Relaxed structures: Au2Pb

In Au2Pb, one Pb atom in 8 was replaced by Al, Sb or Bi. All runs used one cell of 24 atoms, in which the atoms and the lattice relaxed.

Al substituting for Pb in Au2Pb (Fd-3m), 1 in 8, relaxed in r2SCAN (VASP):
{"group": "P-43m", "cell": {"a": 8.004}, "sites": [["Al", "1a", 0, 0, 0], ["Au", "4e", 0.3748, 0.3748, 0.3748], ["Au", "12i", 0.1228, 0.1228, 0.3705], ["Pb", "3c", 0, 0.5, 0.5], ["Pb", "4e", 0.2453, 0.2453, 0.7547]]}

Al substituting for Pb in Au2Pb (Fd-3m), 1 in 8, relaxed in PBEsol (VASP):
{"group": "P-43m", "cell": {"a": 7.912}, "sites": [["Al", "1a", 0, 0, 0], ["Au", "4e", 0.3746, 0.3746, 0.3746], ["Au", "12i", 0.1227, 0.1227, 0.3704], ["Pb", "3c", 0, 0.5, 0.5], ["Pb", "4e", 0.2476, 0.2476, 0.7524]]}

Al substituting for Pb in Au2Pb (Fd-3m), 1 in 8, relaxed in PBE (CP2K):
{"group": "P-43m", "cell": {"a": 8.075}, "sites": [["Al", "1a", 0, 0, 0], ["Au", "4e", 0.3747, 0.3747, 0.3747], ["Au", "12i", 0.1226, 0.1226, 0.3701], ["Pb", "3c", 0, 0.5, 0.5], ["Pb", "4e", 0.2459, 0.2459, 0.7541]]}

Sb substituting for Pb in Au2Pb (Fd-3m), 1 in 8, relaxed in r2SCAN (VASP):
{"group": "P-43m", "cell": {"a": 8.04}, "sites": [["Au", "4e", 0.3765, 0.3765, 0.3765], ["Au", "12i", 0.1277, 0.1277, 0.3787], ["Pb", "3c", 0, 0.5, 0.5], ["Pb", "4e", 0.2382, 0.2382, 0.7618], ["Sb", "1a", 0, 0, 0]]}

Sb substituting for Pb in Au2Pb (Fd-3m), 1 in 8, relaxed in PBEsol (VASP):
{"group": "P-43m", "cell": {"a": 7.94}, "sites": [["Au", "4e", 0.3755, 0.3755, 0.3755], ["Au", "12i", 0.1255, 0.1255, 0.3753], ["Pb", "3c", 0, 0.5, 0.5], ["Pb", "4e", 0.2436, 0.2436, 0.7564], ["Sb", "1a", 0, 0, 0]]}

Sb substituting for Pb in Au2Pb (Fd-3m), 1 in 8, relaxed in PBE (CP2K):
{"group": "P-43m", "cell": {"a": 8.11}, "sites": [["Au", "4e", 0.3758, 0.3758, 0.3758], ["Au", "12i", 0.1261, 0.1261, 0.3762], ["Pb", "3c", 0, 0.5, 0.5], ["Pb", "4e", 0.2416, 0.2416, 0.7584], ["Sb", "1a", 0, 0, 0]]}

Bi substituting for Pb in Au2Pb (Fd-3m), 1 in 8, relaxed in r2SCAN (VASP):
{"group": "P-43m", "cell": {"a": 8.045}, "sites": [["Au", "4e", 0.3758, 0.3758, 0.3758], ["Au", "12i", 0.1264, 0.1264, 0.3768], ["Bi", "1a", 0, 0, 0], ["Pb", "3c", 0, 0.5, 0.5], ["Pb", "4e", 0.2442, 0.2442, 0.7558]]}

Bi substituting for Pb in Au2Pb (Fd-3m), 1 in 8, relaxed in PBEsol (VASP):
{"group": "P-43m", "cell": {"a": 7.951}, "sites": [["Au", "4e", 0.3753, 0.3753, 0.3753], ["Au", "12i", 0.1254, 0.1254, 0.3754], ["Bi", "1a", 0, 0, 0], ["Pb", "3c", 0, 0.5, 0.5], ["Pb", "4e", 0.2469, 0.2469, 0.7531]]}

Bi substituting for Pb in Au2Pb (Fd-3m), 1 in 8, relaxed in PBE (CP2K):
{"group": "P-43m", "cell": {"a": 8.12}, "sites": [["Au", "4e", 0.3755, 0.3755, 0.3755], ["Au", "12i", 0.1256, 0.1256, 0.3757], ["Bi", "1a", 0, 0, 0], ["Pb", "3c", 0, 0.5, 0.5], ["Pb", "4e", 0.2459, 0.2459, 0.7541]]}
